Relaxed structures from a DFT study of Hf on Ga's site in GaSb (F-43m)

They can include metastable forms and reference structures, such as a clean host or a free molecule. Learned potentials proposed many of the starting structures, and made any amorphous part.

A periodic cell (Ga26HfSb27, charge +1), relaxed in r2SCAN+rVV10:
54
Lattice="9.157 0 -9.157 0 9.157 -9.157 9.157 9.157 0" pbc="T T T"
Sb 10.687 10.714 -16.792
Sb 13.711 13.718 -16.778
Sb 16.655 16.675 -16.645
Ga 12.232 9.175 -15.239
Sb 10.695 13.719 -13.761
Sb 10.691 7.649 -13.726
Sb 7.641 10.696 -13.716
Sb 13.734 10.729 -13.737
Sb 16.778 13.724 -13.714
Sb 13.734 16.792 -13.735
Ga 6.109 6.118 -12.201
Ga 9.157 9.154 -12.199
Ga 15.237 9.172 -12.234
Ga 12.198 12.216 -12.195
Sb 10.828 16.674 -10.809
Sb 10.688 4.599 -10.684
Sb 7.634 7.634 -10.68
Sb 13.73 7.646 -10.687
Sb 4.601 10.694 -10.676
Sb 10.681 10.686 -10.681
Sb 16.759 10.752 -10.703
Sb 7.641 13.74 -10.675
Sb 13.753 13.724 -10.689
Ga 9.157 6.108 -9.156
Ga 6.116 9.155 -9.155
Ga 12.2 9.154 -9.157
Ga 9.159 12.201 -9.155
Hf 9.131 18.145 -9.181
Ga 6.082 3.082 -9.118
Ga 3.114 6.067 -9.117
Sb 7.63 4.598 -7.625
Sb 4.59 7.649 -7.619
Sb 10.68 7.633 -7.634
Sb 7.633 10.686 -7.633
Sb 13.712 10.692 -7.635
Sb 10.676 13.739 -7.634
Ga 6.06 0.064 -6.056
Ga 3.048 3.069 -6.103
Ga 9.136 3.069 -6.095
Ga 6.102 6.113 -6.093
Ga 12.207 6.117 -6.11
Ga 9.157 9.154 -6.113
Ga 6.12 12.217 -6.116
Ga 0.031 6.066 -6.04
Sb 4.579 4.583 -4.578
Sb 7.63 7.646 -4.582
Sb 10.673 10.692 -4.596
Ga 3.098 0.064 -3.094
Ga 0.031 3.082 -3.068
Ga 3.062 6.113 -3.058
Ga 9.139 6.063 -3.108
Ga 6.112 3.072 -3.048
Ga 3.067 3.071 -0.029
Ga 6.049 6.064 -0.024

A periodic cell (Ga26HfSb27, charge -1, atomic moments summing to 1.1 μB), relaxed in r2SCAN+rVV10:
54
Lattice="9.157 0 -9.157 0 9.157 -9.157 9.157 9.157 0" pbc="T T T"
Hf 9.159 9.158 -18.309
Ga 12.233 12.238 -18.302
Sb 13.738 13.745 -16.785
Sb 16.753 16.704 -16.754
Sb 10.754 10.77 -16.717
Ga 15.265 12.215 -15.261
Ga 15.275 18.285 -15.274
Ga 12.232 9.176 -15.239
Ga 9.169 12.237 -15.236
Ga 12.224 15.274 -15.249
Sb 10.686 7.631 -13.746
Sb 7.628 10.685 -13.746
Sb 13.74 10.698 -13.731
Sb 10.69 13.744 -13.734
Sb 16.785 13.747 -13.736
Sb 13.735 16.83 -13.733
Ga 12.208 6.113 -12.206
Ga 9.156 9.154 -12.222
Ga 15.247 9.174 -12.223
Ga 6.098 12.193 -12.213
Ga 12.21 12.215 -12.205
Ga 18.301 12.237 -12.232
Ga 9.16 15.228 -12.219
Ga 15.25 15.275 -12.22
Ga 12.192 18.285 -12.196
Sb 10.684 4.582 -10.686
Sb 7.63 7.636 -10.684
Sb 13.744 7.632 -10.685
Sb 4.563 10.683 -10.685
Sb 10.685 10.676 -10.686
Sb 16.726 10.768 -10.744
Sb 7.628 13.716 -10.687
Sb 13.733 13.748 -10.684
Sb 10.712 16.705 -10.717
Ga 9.158 6.106 -9.156
Ga 6.091 9.154 -9.159
Ga 12.223 9.156 -9.153
Ga 9.155 12.193 -9.156
Ga 15.239 12.237 -9.168
Ga 6.098 15.231 -9.157
Ga 12.211 15.233 -9.155
Sb 7.629 4.583 -7.627
Sb 4.568 7.63 -7.628
Sb 10.684 7.635 -7.629
Sb 7.625 10.674 -7.627
Sb 13.749 10.685 -7.628
Sb 10.684 13.715 -7.627
Ga 6.109 6.114 -6.104
Ga 9.159 9.155 -6.091
Ga 12.216 12.194 -6.099
Ga 9.156 15.232 -6.098
Sb 4.578 4.583 -4.579
Sb 7.63 7.632 -4.567
Sb 10.683 10.686 -4.567

A periodic cell (Ga26HfSb27, charge -3), relaxed in r2SCAN+rVV10:
54
Lattice="9.157 0 -9.157 0 9.157 -9.157 9.157 9.157 0" pbc="T T T"
Ga 15.171 15.234 -18.179
Sb 10.487 10.746 -16.963
Sb 16.832 16.876 -16.913
Sb 13.799 13.618 -16.649
Ga 12.129 9.421 -15.323
Ga 12.245 15.217 -15.257
Ga 18.134 15.248 -15.269
Ga 15.297 18.281 -15.285
Ga 15.309 12.158 -15.027
Sb 10.623 7.693 -13.884
Sb 7.597 10.726 -13.734
Sb 10.769 13.645 -13.73
Sb 13.857 16.696 -13.747
Sb 13.88 10.41 -13.619
Sb 17.052 13.552 -13.547
Ga 12.133 6.158 -12.324
Ga 12.342 12.076 -12.265
Ga 9.25 15.228 -12.298
Ga 12.305 18.24 -12.311
Ga 9.137 9.135 -12.244
Ga 15.344 15.085 -12.248
Sb 16.158 11.224 -11.303
Sb 10.632 4.593 -10.804
Sb 10.579 16.947 -10.783
Sb 13.657 7.53 -10.653
Sb 7.567 7.632 -10.719
Sb 4.505 10.746 -10.691
Sb 10.659 10.696 -10.721
Sb 7.612 13.834 -10.683
Sb 13.651 13.771 -10.656
Hf 17.79 9.619 -9.704
Ga 12.077 15.38 -9.264
Ga 9.118 6.085 -9.218
Ga 12.159 9.137 -9.186
Ga 6.065 9.207 -9.177
Ga 9.124 12.232 -9.184
Ga 6.019 3.067 -9.084
Ga 12.161 3.205 -9.111
Sb 10.675 7.568 -7.651
Sb 4.45 7.737 -7.682
Sb 10.613 13.833 -7.678
Sb 7.572 4.632 -7.621
Sb 13.675 10.65 -7.607
Sb 7.604 10.719 -7.617
Ga 6.026 6.222 -6.162
Ga 12.173 12.281 -6.182
Ga 9.144 3.095 -6.113
Ga 9.164 9.147 -6.146
Sb 10.771 10.648 -4.666
Sb 4.558 4.625 -4.633
Sb 7.652 7.618 -4.604
Ga 6.075 3.113 -3.033
Ga 0.701 2.108 -2.27
Ga 6.897 8.399 -2.161

A periodic cell (Ga26HfSb27, charge -3, atomic moments summing to 1.1 μB), relaxed in r2SCAN+rVV10:
54
Lattice="9.157 0 -9.157 0 9.157 -9.157 9.157 9.157 0" pbc="T T T"
Ga 15.181 15.264 -18.203
Sb 10.461 10.771 -17.026
Sb 16.762 16.964 -16.912
Sb 13.808 13.658 -16.652
Ga 12.057 9.352 -15.419
Ga 18.132 15.279 -15.327
Ga 12.261 15.228 -15.221
Ga 15.244 18.252 -15.194
Ga 15.279 12.11 -15.083
Sb 10.602 7.687 -13.88
Sb 7.617 10.732 -13.75
Sb 13.77 10.405 -13.711
Sb 10.807 13.646 -13.697
Sb 17.004 13.548 -13.602
Sb 13.844 16.65 -13.634
Ga 12.152 6.188 -12.322
Ga 9.274 15.236 -12.293
Ga 3.138 9.086 -12.223
Ga 9.14 9.156 -12.239
Ga 12.355 12.081 -12.225
Ga 15.354 15.028 -12.133
Sb 15.943 11.127 -11.51
Sb 10.732 4.66 -10.694
Sb 7.613 7.625 -10.695
Sb 13.682 7.576 -10.677
Sb 4.567 10.743 -10.692
Sb 10.662 10.692 -10.698
Sb 7.618 13.841 -10.694
Sb 10.525 16.981 -10.728
Sb 13.775 13.61 -10.527
Hf 17.687 9.748 -9.782
Ga 12.099 15.326 -9.322
Ga 6.084 9.174 -9.171
Ga 12.199 9.164 -9.168
Ga 9.121 12.241 -9.185
Ga 12.23 3.143 -9.099
Ga 9.172 6.139 -9.149
Ga 6.298 2.806 -8.989
Sb 4.448 7.693 -7.714
Sb 10.622 13.828 -7.686
Sb 7.614 4.647 -7.607
Sb 10.725 7.621 -7.601
Sb 7.622 10.696 -7.633
Sb 13.683 10.644 -7.538
Ga 5.996 6.173 -6.177
Ga 9.19 3.116 -6.112
Ga 9.17 9.164 -6.114
Ga 12.138 12.27 -6.149
Sb 7.666 7.545 -4.662
Sb 4.542 4.609 -4.618
Sb 10.771 10.634 -4.59
Ga 6.108 3.118 -3.052
Ga 0.287 2.588 -2.577
Ga 6.986 8.322 -2.228

A periodic cell (Ga26HfSb27, charge -2, atomic moments summing to 0.6 μB), relaxed in r2SCAN+rVV10:
54
Lattice="9.157 0 -9.157 0 9.157 -9.157 9.157 9.157 0" pbc="T T T"
Ga 15.145 15.193 -18.205
Sb 10.527 10.67 -16.933
Sb 16.738 16.883 -16.92
Sb 13.736 13.606 -16.675
Ga 18.221 15.335 -15.364
Ga 12.161 9.337 -15.301
Ga 6.117 9.119 -15.23
Ga 12.234 15.213 -15.237
Ga 15.228 12.059 -15.128
Sb 10.639 7.674 -13.831
Sb 16.831 13.727 -13.793
Sb 7.626 10.717 -13.735
Sb 10.81 13.604 -13.725
Sb 13.777 16.736 -13.703
Sb 13.879 10.38 -13.594
Ga 12.168 6.159 -12.279
Ga 9.278 15.181 -12.314
Ga 3.093 9.109 -12.199
Ga 9.154 9.151 -12.226
Ga 12.352 12.054 -12.232
Ga 15.288 15.161 -12.186
Sb 16.144 11.084 -11.33
Sb 10.704 4.623 -10.689
Sb 7.612 7.63 -10.698
Sb 4.583 10.71 -10.688
Sb 10.673 10.684 -10.686
Sb 7.627 13.821 -10.683
Sb 10.56 16.879 -10.725
Sb 13.693 7.577 -10.649
Sb 13.684 13.734 -10.634
Hf 17.826 9.548 -9.651
Ga 9.152 6.128 -9.159
Ga 6.087 9.147 -9.15
Ga 9.135 12.235 -9.177
Ga 12.108 15.33 -9.238
Ga 6.107 3.059 -9.08
Ga 12.188 3.061 -9.141
Ga 12.206 9.166 -9.145
Sb 4.481 7.673 -7.664
Sb 10.653 13.783 -7.654
Sb 7.621 4.63 -7.604
Sb 10.705 7.615 -7.609
Sb 7.629 10.685 -7.637
Sb 13.73 10.676 -7.584
Ga 9.176 3.078 -6.119
Ga 6.032 6.16 -6.134
Ga 9.17 9.165 -6.106
Ga 12.184 12.237 -6.126
Sb 4.557 4.599 -4.592
Sb 7.684 7.561 -4.617
Sb 10.734 10.67 -4.579
Ga 0.075 3.057 -3.055
Ga 6.116 3.105 -3.04
Ga 7.026 8.249 -2.134

A periodic cell (Ga26HfSb27, atomic moments summing to 0.6 μB), relaxed in r2SCAN+rVV10:
54
Lattice="9.157 0 -9.157 0 9.157 -9.157 9.157 9.157 0" pbc="T T T"
Sb 13.706 13.724 -16.778
Sb 10.714 10.747 -16.728
Sb 16.68 16.681 -16.689
Ga 12.242 9.183 -15.24
Sb 10.699 7.65 -13.731
Sb 7.633 10.691 -13.734
Sb 13.738 10.722 -13.73
Sb 10.686 13.743 -13.727
Sb 16.793 13.743 -13.735
Sb 13.738 16.802 -13.729
Ga 6.113 6.113 -12.208
Ga 12.22 6.12 -12.203
Ga 9.16 9.162 -12.209
Ga 15.24 9.184 -12.219
Ga 12.212 12.226 -12.191
Sb 10.799 16.7 -10.754
Sb 10.696 4.597 -10.677
Sb 7.637 7.638 -10.682
Sb 13.737 7.649 -10.675
Sb 4.592 10.7 -10.675
Sb 10.684 10.691 -10.682
Sb 16.77 10.754 -10.739
Sb 7.63 13.739 -10.672
Sb 13.767 13.729 -10.676
Ga 6.105 3.06 -9.151
Ga 9.158 6.107 -9.153
Ga 15.212 6.066 -9.152
Ga 6.112 9.16 -9.156
Ga 3.061 12.217 -9.155
Ga 9.161 12.21 -9.152
Ga 3.108 6.072 -9.142
Ga 12.205 9.162 -9.149
Hf 9.147 18.224 -9.148
Sb 7.628 4.59 -7.626
Sb 4.59 7.646 -7.62
Sb 10.68 7.636 -7.627
Sb 7.633 10.689 -7.628
Sb 13.73 10.696 -7.633
Sb 10.692 13.736 -7.63
Ga 6.077 0.022 -6.083
Ga 3.058 3.06 -6.096
Ga 9.147 3.089 -6.074
Ga 0.034 6.085 -6.071
Ga 6.114 6.117 -6.094
Ga 12.208 6.117 -6.095
Ga 9.16 9.162 -6.098
Ga 6.114 12.223 -6.11
Sb 4.583 4.59 -4.574
Sb 7.63 7.649 -4.566
Sb 10.685 10.691 -4.575
Ga 3.086 0.026 -3.063
Ga 0.027 3.095 -3.073
Ga 6.112 3.062 -3.051
Ga 9.145 6.089 -3.064

A periodic cell (Ga26HfSb27, charge -1, atomic moments summing to 1.1 μB), relaxed in r2SCAN+rVV10:
54
Lattice="9.157 0 -9.157 0 9.157 -9.157 9.157 9.157 0" pbc="T T T"
Ga 12.106 12.113 -18.262
Ga 15.19 15.198 -18.126
Sb 10.395 10.468 -17.073
Sb 16.851 16.859 -16.798
Sb 13.644 13.645 -16.714
Ga 12.098 9.26 -15.368
Ga 9.197 12.123 -15.352
Ga 9.141 6.106 -15.236
Ga 6.119 9.151 -15.233
Ga 15.278 12.207 -15.198
Ga 12.209 15.271 -15.2
Sb 10.678 13.678 -13.755
Sb 10.694 7.669 -13.739
Sb 7.644 10.719 -13.711
Sb 13.702 10.66 -13.74
Sb 16.813 13.72 -13.677
Sb 13.762 16.782 -13.695
Ga 6.137 6.103 -12.167
Ga 12.232 6.164 -12.187
Ga 3.089 9.165 -12.172
Ga 9.168 9.173 -12.194
Ga 12.24 12.222 -12.182
Ga 9.347 15.282 -12.188
Ga 9.186 3.041 -12.124
Ga 15.343 9.397 -12.108
Sb 10.727 4.621 -10.651
Sb 10.704 10.694 -10.658
Sb 13.773 13.727 -10.653
Sb 7.656 7.649 -10.648
Sb 13.762 7.671 -10.614
Sb 4.603 10.722 -10.649
Sb 7.639 13.734 -10.59
Sb 10.693 16.996 -10.499
Sb 17.103 10.653 -10.35
Ga 3.058 6.12 -9.176
Ga 6.165 3.044 -9.132
Ga 9.175 6.111 -9.12
Ga 6.114 9.169 -9.129
Ga 12.233 9.195 -9.093
Ga 9.209 12.209 -9.093
Sb 7.64 4.619 -7.575
Sb 10.705 7.644 -7.593
Sb 4.566 7.666 -7.608
Sb 7.646 10.696 -7.595
Sb 13.763 10.719 -7.584
Sb 10.711 13.766 -7.598
Ga 3.08 3.089 -6.071
Ga 6.11 6.165 -6.067
Ga 9.218 9.208 -6.069
Sb 7.669 7.705 -4.555
Sb 4.597 4.627 -4.544
Sb 10.732 10.722 -4.534
Ga 6.118 3.097 -3.025
Hf 7.783 7.714 -1.402

A periodic cell (Ga26HfSb27, charge -3), relaxed in r2SCAN+rVV10:
54
Lattice="9.157 0 -9.157 0 9.157 -9.157 9.157 9.157 0" pbc="T T T"
Ga 15.263 15.261 -18.176
Sb 10.751 10.517 -16.952
Sb 17.029 16.847 -16.974
Sb 13.708 13.759 -16.695
Ga 15.411 18.231 -15.383
Ga 9.408 12.128 -15.331
Ga 18.227 15.25 -15.215
Ga 12.163 15.203 -15.109
Sb 10.73 7.649 -13.783
Sb 7.735 10.665 -13.834
Sb 13.807 16.855 -13.774
Sb 13.713 10.783 -13.692
Sb 16.738 13.759 -13.658
Sb 10.498 13.795 -13.647
Ga 6.222 12.191 -12.279
Ga 12.241 6.141 -12.194
Ga 9.213 9.166 -12.213
Ga 12.244 12.395 -12.202
Ga 15.154 15.215 -12.123
Sb 11.376 16.077 -11.35
Sb 10.731 4.557 -10.685
Sb 7.672 7.593 -10.708
Sb 13.816 7.656 -10.675
Sb 16.963 10.524 -10.671
Sb 4.691 10.721 -10.694
Sb 10.741 10.729 -10.705
Sb 7.576 13.706 -10.602
Sb 13.689 13.807 -10.463
Hf 9.808 17.802 -9.775
Ga 15.36 12.147 -9.336
Ga 6.12 9.082 -9.159
Ga 12.234 9.165 -9.163
Ga 9.178 6.062 -9.132
Ga 3.134 12.2 -9.129
Ga 9.167 12.178 -9.136
Ga 2.16 6.852 -8.529
Sb 13.854 10.668 -7.69
Sb 7.7 4.449 -7.646
Sb 4.598 7.537 -7.628
Sb 10.74 7.591 -7.617
Sb 7.638 10.629 -7.612
Sb 10.635 13.682 -7.529
Ga 3.152 3.024 -6.154
Ga 6.174 6.009 -6.134
Ga 9.186 9.093 -6.082
Ga 3.194 9.204 -6.112
Ga 6.129 12.209 -6.082
Sb 4.608 4.564 -4.566
Sb 7.618 7.588 -4.566
Sb 10.707 10.724 -4.634
Ga 3.096 0.106 -3.062
Ga 6.121 9.239 -3.129
Ga 9.152 12.201 -3.061
Ga 8.561 6.883 -2.156

A periodic cell (Ga26HfSb27, charge +1), relaxed in r2SCAN+rVV10:
54
Lattice="9.157 0 -9.157 0 9.157 -9.157 9.157 9.157 0" pbc="T T T"
Ga 12.107 12.129 -18.258
Ga 15.194 15.223 -18.106
Sb 10.436 10.503 -17.019
Sb 16.862 16.869 -16.779
Sb 13.656 13.645 -16.725
Ga 12.091 9.237 -15.364
Ga 9.196 12.129 -15.347
Ga 9.155 6.095 -15.217
Ga 6.113 9.174 -15.214
Ga 15.298 12.223 -15.204
Ga 12.228 15.29 -15.224
Sb 13.673 10.69 -13.779
Sb 10.724 13.649 -13.792
Sb 10.69 7.676 -13.736
Sb 7.663 10.715 -13.713
Sb 16.806 13.729 -13.662
Sb 13.76 16.786 -13.689
Ga 6.137 6.117 -12.157
Ga 12.226 6.146 -12.208
Ga 3.083 9.176 -12.174
Ga 9.17 9.17 -12.185
Ga 12.25 12.225 -12.157
Ga 9.359 15.229 -12.241
Ga 9.192 3.052 -12.127
Ga 15.301 9.446 -12.142
Sb 10.698 10.7 -10.661
Sb 10.729 4.627 -10.641
Sb 7.654 7.66 -10.648
Sb 13.781 7.667 -10.639
Sb 4.59 10.719 -10.63
Sb 13.786 13.734 -10.643
Sb 7.647 13.765 -10.646
Sb 10.676 16.885 -10.57
Sb 17.052 10.637 -10.394
Ga 6.164 3.053 -9.101
Ga 3.083 6.106 -9.13
Ga 9.173 6.125 -9.128
Ga 6.123 9.174 -9.13
Ga 12.227 9.204 -9.091
Ga 9.204 12.219 -9.093
Sb 7.659 4.627 -7.572
Sb 10.697 7.646 -7.595
Sb 4.573 7.685 -7.603
Sb 7.644 10.698 -7.593
Sb 13.765 10.711 -7.582
Sb 10.707 13.764 -7.59
Ga 3.067 3.07 -6.072
Ga 6.095 6.146 -6.073
Ga 9.204 9.199 -6.055
Sb 4.586 4.612 -4.558
Sb 7.654 7.663 -4.503
Sb 10.715 10.713 -4.524
Ga 6.093 3.068 -3.051
Hf 7.802 7.727 -1.337

A periodic cell (Ga26HfSb27, charge -2, atomic moments summing to 0.6 μB), relaxed in r2SCAN+rVV10:
54
Lattice="9.157 0 -9.157 0 9.157 -9.157 9.157 9.157 0" pbc="T T T"
Ga 12.087 12.088 -18.291
Ga 15.09 15.115 -18.054
Sb 10.385 10.455 -17.08
Sb 16.792 16.787 -16.864
Sb 13.58 13.555 -16.644
Ga 12.121 9.287 -15.354
Ga 9.139 6.131 -15.253
Ga 6.127 9.137 -15.266
Ga 9.208 12.134 -15.342
Ga 15.286 12.163 -15.164
Ga 12.19 15.245 -15.173
Sb 10.704 7.678 -13.737
Sb 13.742 10.628 -13.67
Sb 7.633 10.729 -13.717
Sb 10.653 13.704 -13.707
Sb 16.822 13.725 -13.687
Sb 13.755 16.792 -13.71
Ga 6.132 6.107 -12.183
Ga 12.246 6.178 -12.174
Ga 3.05 9.142 -12.176
Ga 9.167 9.183 -12.199
Ga 12.241 12.224 -12.175
Ga 6.13 12.272 -12.162
Ga 9.358 15.39 -12.201
Ga 9.162 3.005 -12.13
Ga 15.453 9.353 -12.128
Sb 10.719 4.608 -10.677
Sb 7.654 7.649 -10.653
Sb 4.597 10.708 -10.674
Sb 13.771 13.74 -10.652
Sb 13.798 7.617 -10.558
Sb 10.696 10.704 -10.648
Sb 7.569 13.805 -10.538
Sb 10.693 17.119 -10.368
Sb 17.17 10.658 -10.258
Ga 6.165 3.032 -9.155
Ga 3.058 6.149 -9.189
Ga 9.174 6.096 -9.13
Ga 6.102 9.165 -9.13
Ga 12.251 9.177 -9.114
Ga 9.175 12.247 -9.111
Sb 7.634 4.603 -7.588
Sb 10.736 7.622 -7.618
Sb 4.569 7.663 -7.596
Sb 7.651 10.695 -7.609
Sb 13.758 10.724 -7.596
Sb 10.712 13.784 -7.614
Ga 3.092 3.115 -6.081
Ga 6.125 6.157 -6.087
Ga 9.263 9.212 -6.122
Sb 7.694 7.734 -4.667
Sb 10.74 10.736 -4.559
Sb 4.61 4.643 -4.542
Hf 7.789 7.718 -1.458

A periodic cell (Ga26HfSb27, atomic moments summing to 0.6 μB), relaxed in r2SCAN+rVV10:
54
Lattice="9.157 0 -9.157 0 9.157 -9.157 9.157 9.157 0" pbc="T T T"
Ga 12.094 12.118 -18.268
Ga 15.153 15.232 -18.106
Sb 10.406 10.487 -17.047
Sb 16.852 16.867 -16.798
Sb 13.656 13.619 -16.723
Ga 12.099 9.284 -15.357
Ga 9.187 12.122 -15.359
Ga 9.141 6.123 -15.22
Ga 6.109 9.155 -15.234
Ga 15.289 12.197 -15.187
Ga 12.23 15.268 -15.224
Sb 10.729 13.623 -13.794
Sb 10.695 7.689 -13.742
Sb 13.726 10.641 -13.724
Sb 7.646 10.714 -13.719
Sb 16.809 13.73 -13.67
Sb 13.751 16.789 -13.695
Ga 9.359 15.236 -12.285
Ga 6.13 6.114 -12.165
Ga 12.223 6.164 -12.205
Ga 3.063 9.158 -12.171
Ga 9.167 9.175 -12.191
Ga 12.267 12.203 -12.161
Ga 9.174 3.045 -12.118
Ga 15.378 9.4 -12.078
Sb 10.726 4.626 -10.657
Sb 10.696 10.701 -10.654
Sb 7.653 7.656 -10.649
Sb 13.748 7.669 -10.615
Sb 4.586 10.717 -10.647
Sb 13.779 13.736 -10.638
Sb 7.657 13.794 -10.637
Sb 10.654 16.877 -10.579
Sb 17.123 10.653 -10.323
Ga 6.173 3.045 -9.119
Ga 3.073 6.124 -9.141
Ga 9.175 6.117 -9.127
Ga 6.115 9.175 -9.132
Ga 12.226 9.205 -9.082
Ga 9.2 12.233 -9.095
Sb 7.643 4.627 -7.574
Sb 10.704 7.641 -7.593
Sb 4.562 7.694 -7.6
Sb 7.647 10.698 -7.597
Sb 13.763 10.727 -7.582
Sb 10.702 13.783 -7.586
Ga 3.067 3.087 -6.067
Ga 6.098 6.165 -6.075
Ga 9.221 9.203 -6.066
Sb 4.593 4.628 -4.55
Sb 7.688 7.665 -4.542
Sb 10.715 10.725 -4.523
Ga 6.112 3.091 -3.032
Hf 7.787 7.712 -1.35

A periodic cell (Ga63HfSb64, charge +1), relaxed in r2SCAN+rVV10:
128
Lattice="-12.2093 0 12.2093 0 12.2093 12.2093 -12.2093 12.2093 0" pbc="T T T"
Ga -3.084 3.082 0.028
Ga -6.097 6.095 0.015
Ga -9.103 9.107 0.026
Ga -3.101 0.035 3.103
Ga -6.109 3.059 3.061
Ga -0.023 3.08 3.081
Ga -9.152 6.102 3.059
Ga -3.058 6.108 3.061
Ga -12.188 9.107 3.107
Ga -6.1 9.15 3.06
Ga -9.126 12.199 3.083
Sb -4.58 4.582 4.582
Sb -7.63 7.632 4.58
Sb -10.679 10.686 4.59
Sb -13.731 13.737 4.595
Ga -6.105 0.01 6.106
Ga -9.152 3.057 6.103
Ga -3.057 3.058 6.109
Ga -12.196 6.095 6.113
Ga -6.103 6.109 6.107
Ga -0.013 6.094 6.098
Ga -15.26 9.158 6.114
Ga -9.151 9.151 6.109
Ga -3.055 9.153 6.104
Ga -12.206 12.207 6.117
Ga -6.104 12.197 6.105
Ga -9.16 15.26 6.109
Sb -7.628 4.582 7.629
Sb -10.682 7.633 7.633
Sb -4.577 7.634 7.633
Sb -13.735 10.685 7.635
Sb -7.632 10.682 7.634
Sb -16.787 13.736 7.631
Sb -10.682 13.739 7.635
Sb -13.738 16.787 7.633
Ga -9.108 0.034 9.11
Ga -12.188 3.082 9.128
Ga -6.098 3.06 9.15
Ga -0.02 9.108 9.104
Ga -3.084 12.203 9.126
Ga -15.259 6.105 9.162
Ga -9.15 6.108 9.151
Ga -3.055 6.103 9.154
Ga -18.306 9.158 9.161
Ga -12.208 9.156 9.16
Ga -6.106 9.153 9.154
Ga -15.26 12.211 9.159
Ga -9.157 12.207 9.159
Ga -12.211 15.26 9.159
Ga -6.109 15.261 9.162
Ga -9.156 18.305 9.159
Sb -10.683 4.59 10.682
Sb -13.735 7.633 10.684
Sb -7.632 7.633 10.683
Sb -16.784 10.685 10.684
Sb -10.682 10.685 10.684
Sb -4.586 10.688 10.68
Sb -19.82 13.737 10.685
Sb -13.734 13.737 10.684
Sb -7.633 13.739 10.683
Sb -16.785 16.787 10.681
Sb -10.681 16.785 10.683
Sb -13.732 19.83 10.685
Ga -9.126 3.08 12.182
Ga -12.209 6.111 12.21
Ga -6.112 6.094 12.196
Ga -3.104 9.107 12.186
Ga -15.259 9.156 12.211
Ga -9.158 9.156 12.209
Ga -18.301 12.207 12.214
Ga -12.209 12.208 12.21
Ga -6.116 12.205 12.207
Ga -15.26 15.261 12.208
Ga -9.157 15.26 12.213
Ga -12.209 18.301 12.21
Hf -12.209 24.329 12.21
Sb -13.735 4.59 13.737
Sb -16.785 7.632 13.737
Sb -10.682 7.633 13.737
Sb -19.827 10.686 13.741
Sb -13.735 10.685 13.737
Sb -7.634 10.684 13.737
Sb -16.783 13.739 13.738
Sb -10.683 13.737 13.736
Sb -4.596 13.736 13.735
Sb -19.835 16.793 13.739
Sb -13.736 16.785 13.738
Sb -7.632 16.787 13.74
Sb -16.812 19.815 13.743
Sb -10.684 19.829 13.737
Sb -22.85 13.789 13.775
Sb -13.843 22.795 13.841
Ga -9.16 6.105 15.258
Ga -12.21 9.156 15.261
Ga -6.112 9.157 15.261
Ga -15.26 12.207 15.262
Ga -9.157 12.211 15.262
Ga -18.311 15.259 15.258
Ga -12.206 15.26 15.262
Ga -15.261 18.305 15.263
Sb -13.735 7.633 16.788
Sb -16.784 10.682 16.787
Sb -10.682 10.685 16.785
Sb -19.828 13.744 16.8
Sb -13.736 13.739 16.786
Sb -7.631 13.736 16.79
Sb -22.889 16.793 16.794
Sb -16.791 16.787 16.791
Sb -10.68 16.787 16.788
Sb -19.842 19.837 16.786
Sb -13.742 19.816 16.814
Sb -16.805 22.885 16.806
Ga -9.157 9.157 18.306
Ga -12.212 12.206 18.304
Ga -15.258 15.261 18.31
Ga -18.314 18.314 18.314
Sb -13.738 10.688 19.833
Sb -16.801 13.747 19.828
Sb -10.687 13.737 19.828
Sb -19.838 16.787 19.838
Sb -13.739 16.794 19.835
Sb -22.884 19.815 19.816
Sb -16.786 19.838 19.842
Sb -19.823 22.885 19.825
Sb -22.785 22.794 22.788
Sb -13.778 13.788 22.856
Sb -16.793 16.793 22.891
Sb -19.815 19.816 22.888
